Relaxed structures: Sr2HgP2

In Sr2HgP2, one P atom in 12 (8-fold site) was replaced by As, Sb or Te. All runs used one cell of 30 atoms, in which the atoms and the lattice relaxed.

As substituting for P (8-fold site) in Sr2HgP2 (Cmc21), 1 in 12, relaxed in r2SCAN:
30
Lattice="-4.3482 -0.0063 7.5175 6.5221 8.314 -0.007 -6.5222 8.314 -0.0068" pbc="T T T"
Sr 2.195 7.744 -0.006
Sr 0.006 16.057 0.005
Hg -0.002 9.962 1.141
Hg -4.35 9.963 1.166
Hg 4.352 9.961 1.164
P -0.001 2.909 1.903
P -2.17 11.224 1.874
P 2.17 11.221 1.871
As 0 7.223 2.2
P -4.35 7.262 2.232
P 4.35 7.263 2.23
Sr -2.2 4.915 2.639
Sr 2.197 4.916 2.637
Sr 0.002 13.254 2.6
Sr -6.523 8.883 3.764
Sr -2.185 8.898 3.767
Sr 2.186 8.905 3.772
Hg -4.347 6.67 4.931
Hg -2.18 14.976 4.908
Hg 0.005 6.667 4.966
P -6.525 5.396 5.627
P -2.177 5.394 5.652
P -4.342 13.708 5.655
P -8.701 9.369 5.988
P -4.35 9.362 5.978
P 0.006 9.364 5.987
Sr -4.351 3.386 6.403
Sr -6.524 11.684 6.369
Sr -2.169 11.688 6.375
Sr -6.549 7.731 7.504

As substituting for P (8-fold site) in Sr2HgP2 (Cmc21), 1 in 12, relaxed in PBEsol:
30
Lattice="-4.3051 -0.0068 7.4343 6.4575 8.172 -0.0076 -6.4575 8.172 -0.0075" pbc="T T T"
Sr 0.005 15.77 0.004
Hg -0.002 9.777 1.132
Hg -4.307 9.771 1.163
Hg 4.309 9.768 1.162
P -2.148 11.042 1.84
P 2.148 11.04 1.836
P 0 2.872 1.872
P -4.306 7.143 2.206
As 0 7.095 2.172
P 4.306 7.144 2.205
Sr -2.181 4.821 2.613
Sr 2.179 4.822 2.612
Sr 0.002 13.021 2.572
Sr -6.458 8.744 3.721
Sr -2.161 8.758 3.724
Sr 2.162 8.766 3.729
Hg -4.303 6.576 4.885
Hg 0.005 6.572 4.921
Hg -2.159 14.745 4.865
P -6.46 5.293 5.551
P -2.155 5.289 5.579
P -4.299 13.461 5.581
P -8.616 9.204 5.92
P -4.306 9.198 5.909
P 0.007 9.199 5.92
Sr -4.309 3.337 6.338
Sr -6.46 11.492 6.299
Sr -2.146 11.496 6.304
Sr -6.484 7.586 7.419
Sr -2.132 7.593 7.426

As substituting for P (8-fold site) in Sr2HgP2 (Cmc21), 1 in 12, relaxed in HSE06:
30
Lattice="-4.3413 -0.006 7.5349 6.512 8.2785 -0.0066 -6.512 8.2785 -0.0067" pbc="T T T"
Sr 0.005 15.974 0.005
Hg -4.343 9.902 1.178
Hg -0.002 9.905 1.152
Hg 4.345 9.9 1.177
P -0.001 2.892 1.889
P -2.167 11.171 1.86
P 2.167 11.17 1.857
P -4.343 7.244 2.246
As 0 7.201 2.214
P 4.343 7.245 2.245
Sr -2.199 4.894 2.645
Sr 2.196 4.894 2.644
Sr 0.002 13.199 2.608
Sr -6.513 8.859 3.773
Sr -2.183 8.876 3.777
Sr 2.183 8.884 3.782
Hg -2.177 14.931 4.93
Hg -4.34 6.658 4.952
Hg 0.005 6.654 4.983
P -6.515 5.378 5.621
P -2.173 5.375 5.646
P -4.336 13.654 5.65
P -8.688 9.316 6.011
P -4.343 9.311 6.001
P 0.007 9.312 6.011
Sr -4.344 3.371 6.421
Sr -6.514 11.633 6.385
Sr -2.165 11.638 6.391
Sr -6.539 7.684 7.52
Sr -2.149 7.691 7.528

Sb substituting for P (8-fold site) in Sr2HgP2 (Cmc21), 1 in 12, relaxed in r2SCAN:
30
Lattice="-4.3741 -0.0187 7.5843 6.5604 8.3188 -0.021 -6.5606 8.3189 -0.0202" pbc="T T T"
Sr 0.011 16.083 -0.015
Hg -0.007 9.931 1.108
Hg -4.384 9.971 1.168
Hg 4.391 9.975 1.157
P -2.167 11.21 1.838
P 2.167 11.205 1.829
P -0.002 2.903 1.947
Sb -0.001 7.137 2.152
P -4.386 7.265 2.242
P 4.383 7.266 2.241
Sr 0.007 13.259 2.576
Sr -2.298 4.849 2.714
Sr -4.273 13.164 2.683
Sr -6.563 8.868 3.781
Sr -2.241 8.929 3.795
Sr 2.239 8.956 3.813
Hg -2.208 14.973 4.901
Hg -4.369 6.687 4.995
Hg 0.019 6.67 5.028
P -6.571 5.394 5.615
P -2.188 5.392 5.699
P -4.358 13.711 5.71
P -8.767 9.395 6.03
P -4.381 9.363 6.002
P 0.026 9.379 6.021
Sr -6.563 11.686 6.406
Sr -2.174 11.699 6.428
Sr -4.382 3.432 6.528
Sr -6.667 7.724 7.505
Sr -2.094 7.749 7.524

Sb substituting for P (8-fold site) in Sr2HgP2 (Cmc21), 1 in 12, relaxed in PBEsol:
30
Lattice="-4.3301 -0.0202 7.4963 6.4945 8.1758 -0.0226 -6.4947 8.1759 -0.022" pbc="T T T"
Sr 0.01 15.794 -0.018
Hg -0.006 9.755 1.088
Hg -4.342 9.778 1.163
Hg 4.348 9.779 1.157
P -2.144 11.024 1.801
P 2.144 11.02 1.792
P -0.001 2.87 1.919
Sb 0 6.997 2.119
P -4.339 7.144 2.215
P 4.336 7.147 2.213
Sr 0.004 13.024 2.542
Sr -2.278 4.752 2.684
Sr -4.224 12.928 2.657
Sr -6.497 8.727 3.736
Sr -2.209 8.782 3.748
Sr 2.207 8.813 3.765
Hg -4.324 6.586 4.936
Hg -2.188 14.747 4.861
Hg 0.019 6.571 4.98
P -6.504 5.292 5.536
P -2.167 5.287 5.624
P -4.314 13.462 5.632
P -4.336 9.199 5.926
P 0.027 9.213 5.95
P -8.681 9.225 5.957
Sr -6.498 11.492 6.328
Sr -2.149 11.506 6.348
Sr -4.341 3.383 6.459
Sr -6.595 7.581 7.416
Sr -2.077 7.606 7.434

Sb substituting for P (8-fold site) in Sr2HgP2 (Cmc21), 1 in 12, relaxed in HSE06:
30
Lattice="-4.3666 -0.0183 7.5984 6.5493 8.2865 -0.0205 -6.5493 8.2865 -0.0199" pbc="T T T"
Sr 0.011 16.005 -0.015
Hg -0.006 9.889 1.113
Hg -4.377 9.912 1.181
Hg 4.383 9.915 1.171
P -2.166 11.163 1.825
P 2.166 11.16 1.818
P -0.001 2.886 1.931
Sb 0 7.118 2.167
P -4.378 7.251 2.255
P 4.374 7.251 2.256
Sr 0.006 13.212 2.584
Sr -2.293 4.832 2.713
Sr -4.265 13.115 2.686
Sr -6.551 8.846 3.787
Sr -2.235 8.908 3.803
Sr 2.232 8.939 3.821
Hg -2.205 14.938 4.925
Hg -4.361 6.675 5.012
Hg 0.019 6.655 5.043
P -6.559 5.38 5.61
P -2.185 5.375 5.69
P -4.35 13.66 5.702
P -8.751 9.341 6.05
P -4.372 9.316 6.02
P 0.025 9.328 6.045
Sr -6.554 11.637 6.417
Sr -2.168 11.654 6.441
Sr -4.374 3.417 6.541
Sr -6.65 7.682 7.521
Sr -2.094 7.704 7.539

Te substituting for P (8-fold site) in Sr2HgP2 (Cmc21), 1 in 12, relaxed in r2SCAN:
30
Lattice="-4.4161 -0.0196 7.5824 6.6253 8.3243 -0.0209 -6.6248 8.3239 -0.0219" pbc="T T T"
Sr 0.059 16.088 -0.002
Hg -0.016 10.226 0.883
Hg 4.449 9.911 1.198
Hg -4.427 9.958 1.174
P 2.185 11.148 1.83
P -2.184 11.172 1.847
P -0.001 2.879 1.934
Te -0.014 7.094 2.157
P -4.397 7.23 2.219
P 4.405 7.226 2.202
Sr 0.006 13.267 2.632
Sr -2.331 4.795 2.713
Sr -4.304 13.135 2.676
Sr -6.631 8.853 3.76
Sr -2.247 8.889 3.802
Sr 2.251 8.906 3.826
Hg -2.215 15 4.913
Hg -4.421 6.674 4.969
Hg 0.023 6.699 5.358
P -6.62 5.421 5.653
P -2.223 5.434 5.702
P -4.396 13.721 5.677
P -4.426 9.4 5.941
P -8.851 9.41 5.986
P 0.022 9.389 5.979
Sr -6.677 11.703 6.37
Sr -2.147 11.738 6.413
Sr -4.421 3.407 6.524
Sr -6.711 7.779 7.489
Sr -2.179 7.828 7.534

Te substituting for P (8-fold site) in Sr2HgP2 (Cmc21), 1 in 12, relaxed in PBEsol:
30
Lattice="-4.3644 -0.0131 7.4796 6.5473 8.1919 -0.014 -6.547 8.1917 -0.0147" pbc="T T T"
Sr 0.047 15.818 0.008
Hg -0.014 9.991 0.927
Hg -4.381 9.784 1.173
Hg 4.399 9.754 1.179
P -2.161 11.008 1.826
P 2.161 10.988 1.813
P -0.001 2.863 1.907
Te -0.011 6.987 2.133
P -4.347 7.126 2.198
P 4.352 7.119 2.18
Sr 0.004 13.05 2.604
Sr -2.307 4.721 2.681
Sr -4.249 12.924 2.654
Sr -6.557 8.73 3.717
Sr -2.216 8.767 3.762
Sr 2.224 8.783 3.782
Hg -4.37 6.6 4.922
Hg -2.189 14.783 4.868
Hg 0.023 6.601 5.228
P -6.544 5.331 5.577
P -2.197 5.339 5.623
P -4.344 13.494 5.609
P -8.749 9.263 5.916
P -4.374 9.251 5.869
P 0.025 9.254 5.91
Sr -6.591 11.524 6.3
Sr -2.129 11.558 6.339
Sr -4.371 3.366 6.431
Sr -6.637 7.651 7.395
Sr -2.139 7.691 7.432

Te substituting for P (8-fold site) in Sr2HgP2 (Cmc21), 1 in 12, relaxed in HSE06:
30
Lattice="-4.3978 -0.0151 7.6057 6.5978 8.3099 -0.0161 -6.5973 8.3095 -0.017" pbc="T T T"
Sr 0.056 16.036 0.01
Hg -0.016 10.197 0.9
Hg -4.409 9.935 1.177
Hg 4.431 9.894 1.193
P 2.18 11.135 1.832
P -0.001 2.88 1.922
P -2.179 11.158 1.851
Te -0.013 7.104 2.183
P -4.378 7.24 2.245
P 4.385 7.238 2.226
Sr -2.321 4.793 2.725
Sr -4.286 13.117 2.695
Sr 0.005 13.251 2.65
Sr -6.602 8.863 3.778
Sr -2.241 8.9 3.824
Sr 2.243 8.919 3.845
Hg -2.207 14.997 4.937
Hg -4.404 6.686 4.992
Hg 0.024 6.686 5.338
P -6.595 5.414 5.659
P -2.215 5.422 5.705
P -4.374 13.695 5.687
P 0.023 9.346 6.021
P -8.814 9.371 6.03
P -4.409 9.368 5.984
Sr -6.651 11.679 6.405
Sr -2.138 11.716 6.444
Sr -4.402 3.399 6.546
Sr -6.682 7.749 7.521
Sr -2.169 7.793 7.561
